Relaxed structures: Ag2ZnSnS4

In Ag2ZnSnS4, one Sn atom in 4 was replaced by Ti or As. All runs used one cell of 32 atoms, in which the atoms and the lattice relaxed.

Ag2ZnSnS4 (I-42m), relaxed in r2SCAN+rVV10+SOC (our DFT code):
{"group": "I-42m", "cell": {"a": 5.451, "c": 12.147}, "sites": [["Ag", "4d", 0, 0.5, 0.25], ["S", "8i", 0.2438, 0.2438, 0.115], ["Sn", "2b", 0, 0, 0.5], ["Zn", "2a", 0, 0, 0]]}

Ag2ZnSnS4 (I-42m), relaxed in PBE0 (our DFT code):
{"group": "I-42m", "cell": {"a": 5.507, "c": 12.226}, "sites": [["Ag", "4d", 0, 0.5, 0.25], ["S", "8i", 0.2465, 0.2465, 0.1136], ["Sn", "2b", 0, 0, 0.5], ["Zn", "2a", 0, 0, 0]]}

Ti substituting for Sn in Ag2ZnSnS4 (I-42m), 1 in 4, relaxed in r2SCAN (our DFT code):
{"group": "I-4m2", "cell": {"a": 7.747, "c": 24.14}, "sites": [["Ag", "16j", 0.2388, 0.2485, 0.1233], ["S", "8i", 0, 0.2425, 0.8072], ["S", "8i", 0, 0.2462, 0.3087], ["S", "8i", 0, 0.2466, 0.0523], ["S", "8i", 0, 0.2539, 0.5586], ["Sn", "2b", 0, 0, 0.5], ["Sn", "2c", 0, 0.5, 0.25], ["Sn", "2d", 0, 0.5, 0.75], ["Ti", "2a", 0, 0, 0], ["Zn", "4e", 0, 0, 0.2515], ["Zn", "4f", 0, 0.5, 0.5016]]}

Ti substituting for Sn in Ag2ZnSnS4 (I-42m), 1 in 4, relaxed in PBEsol (our DFT code):
{"group": "I-4m2", "cell": {"a": 7.734, "c": 23.477}, "sites": [["Ag", "16j", 0.2398, 0.2475, 0.1231], ["S", "8i", 0, 0.2403, 0.8085], ["S", "8i", 0, 0.2453, 0.3106], ["S", "8i", 0, 0.2471, 0.0532], ["S", "8i", 0, 0.2559, 0.56], ["Sn", "2b", 0, 0, 0.5], ["Sn", "2c", 0, 0.5, 0.25], ["Sn", "2d", 0, 0.5, 0.75], ["Ti", "2a", 0, 0, 0], ["Zn", "4e", 0, 0, 0.2521], ["Zn", "4f", 0, 0.5, 0.5012]]}

Ti substituting for Sn in Ag2ZnSnS4 (I-42m), 1 in 4, relaxed in r2SCAN+rVV10+SOC (our DFT code):
{"group": "I-4m2", "cell": {"a": 7.7, "c": 24.039}, "sites": [["Ag", "16j", 0.2379, 0.2485, 0.1233], ["S", "8i", 0, 0.2419, 0.8075], ["S", "8i", 0, 0.2457, 0.3089], ["S", "8i", 0, 0.2476, 0.0523], ["S", "8i", 0, 0.254, 0.5592], ["Sn", "2b", 0, 0, 0.5], ["Sn", "2c", 0, 0.5, 0.25], ["Sn", "2d", 0, 0.5, 0.75], ["Ti", "2a", 0, 0, 0], ["Zn", "4e", 0, 0, 0.2515], ["Zn", "4f", 0, 0.5, 0.502]]}

Ti substituting for Sn in Ag2ZnSnS4 (I-42m), 1 in 4, relaxed in PBE0 (our DFT code):
{"group": "I-4m2", "cell": {"a": 7.778, "c": 24.221}, "sites": [["Ag", "16j", 0.2413, 0.2484, 0.1235], ["S", "8i", 0, 0.2439, 0.0521], ["S", "8i", 0, 0.2447, 0.8067], ["S", "8i", 0, 0.2483, 0.3082], ["S", "8i", 0, 0.2522, 0.5579], ["Sn", "2b", 0, 0, 0.5], ["Sn", "2c", 0, 0.5, 0.25], ["Sn", "2d", 0, 0.5, 0.75], ["Ti", "2a", 0, 0, 0], ["Zn", "4e", 0, 0, 0.2515], ["Zn", "4f", 0, 0.5, 0.5014]]}

Ti substituting for Sn in Ag2ZnSnS4 (I-42m), 1 in 4, relaxed in HSE06 (our DFT code):
{"group": "I-4m2", "cell": {"a": 7.787, "c": 24.216}, "sites": [["Ag", "16j", 0.2413, 0.2484, 0.1234], ["S", "8i", 0, 0.2437, 0.0522], ["S", "8i", 0, 0.2447, 0.8067], ["S", "8i", 0, 0.2484, 0.3082], ["S", "8i", 0, 0.2521, 0.5579], ["Sn", "2b", 0, 0, 0.5], ["Sn", "2c", 0, 0.5, 0.25], ["Sn", "2d", 0, 0.5, 0.75], ["Ti", "2a", 0, 0, 0], ["Zn", "4e", 0, 0, 0.2515], ["Zn", "4f", 0, 0.5, 0.5013]]}

Ti substituting for Sn in Ag2ZnSnS4 (I-42m), 1 in 4, relaxed in LDA (CP2K):
{"group": "I-4m2", "cell": {"a": 7.659, "c": 23.259}, "sites": [["Ag", "16j", 0.2393, 0.2475, 0.1231], ["S", "8i", 0, 0.2405, 0.8085], ["S", "8i", 0, 0.2456, 0.3106], ["S", "8i", 0, 0.2477, 0.0532], ["S", "8i", 0, 0.2555, 0.5602], ["Sn", "2b", 0, 0, 0.5], ["Sn", "2c", 0, 0.5, 0.25], ["Sn", "2d", 0, 0.5, 0.75], ["Ti", "2a", 0, 0, 0], ["Zn", "4e", 0, 0, 0.2522], ["Zn", "4f", 0, 0.5, 0.5014]]}

As substituting for Sn in Ag2ZnSnS4 (I-42m), 1 in 4, relaxed in r2SCAN (our DFT code):
{"group": "I-4m2", "cell": {"a": 7.734, "c": 24.31}, "sites": [["Ag", "16j", 0.24, 0.2481, 0.124], ["As", "2a", 0, 0, 0], ["S", "8i", 0, 0.243, 0.8071], ["S", "8i", 0, 0.2455, 0.3082], ["S", "8i", 0, 0.2526, 0.054], ["S", "8i", 0, 0.2535, 0.5587], ["Sn", "2b", 0, 0, 0.5], ["Sn", "2c", 0, 0.5, 0.25], ["Sn", "2d", 0, 0.5, 0.75], ["Zn", "4e", 0, 0, 0.2511], ["Zn", "4f", 0, 0.5, 0.5026]]}

As substituting for Sn in Ag2ZnSnS4 (I-42m), 1 in 4, relaxed in PBEsol (our DFT code):
{"group": "I-4m2", "cell": {"a": 7.727, "c": 23.651}, "sites": [["Ag", "16j", 0.2415, 0.2477, 0.1239], ["As", "2a", 0, 0, 0], ["S", "8i", 0, 0.2412, 0.8085], ["S", "8i", 0, 0.2442, 0.3099], ["S", "8i", 0, 0.254, 0.0555], ["S", "8i", 0, 0.2554, 0.56], ["Sn", "2b", 0, 0, 0.5], ["Sn", "2c", 0, 0.5, 0.25], ["Sn", "2d", 0, 0.5, 0.75], ["Zn", "4e", 0, 0, 0.2514], ["Zn", "4f", 0, 0.5, 0.5021]]}

As substituting for Sn in Ag2ZnSnS4 (I-42m), 1 in 4, relaxed in r2SCAN+rVV10+SOC (our DFT code):
{"group": "I-4m2", "cell": {"a": 7.688, "c": 24.214}, "sites": [["Ag", "16j", 0.2389, 0.2478, 0.124], ["As", "2a", 0, 0, 0], ["S", "8i", 0, 0.2423, 0.8073], ["S", "8i", 0, 0.2451, 0.3085], ["S", "8i", 0, 0.2534, 0.5592], ["S", "8i", 0, 0.2538, 0.054], ["Sn", "2b", 0, 0, 0.5], ["Sn", "2c", 0, 0.5, 0.25], ["Sn", "2d", 0, 0.5, 0.75], ["Zn", "4e", 0, 0, 0.2513], ["Zn", "4f", 0, 0.5, 0.5032]]}

As substituting for Sn in Ag2ZnSnS4 (I-42m), 1 in 4, relaxed in LDA (CP2K):
{"group": "I-4m2", "cell": {"a": 7.659, "c": 23.422}, "sites": [["Ag", "16j", 0.2417, 0.2477, 0.124], ["As", "2a", 0, 0, 0], ["S", "8i", 0, 0.2415, 0.8085], ["S", "8i", 0, 0.2444, 0.3099], ["S", "8i", 0, 0.255, 0.5602], ["S", "8i", 0, 0.2558, 0.0558], ["Sn", "2b", 0, 0, 0.5], ["Sn", "2c", 0, 0.5, 0.25], ["Sn", "2d", 0, 0.5, 0.75], ["Zn", "4e", 0, 0, 0.2514], ["Zn", "4f", 0, 0.5, 0.5023]]}
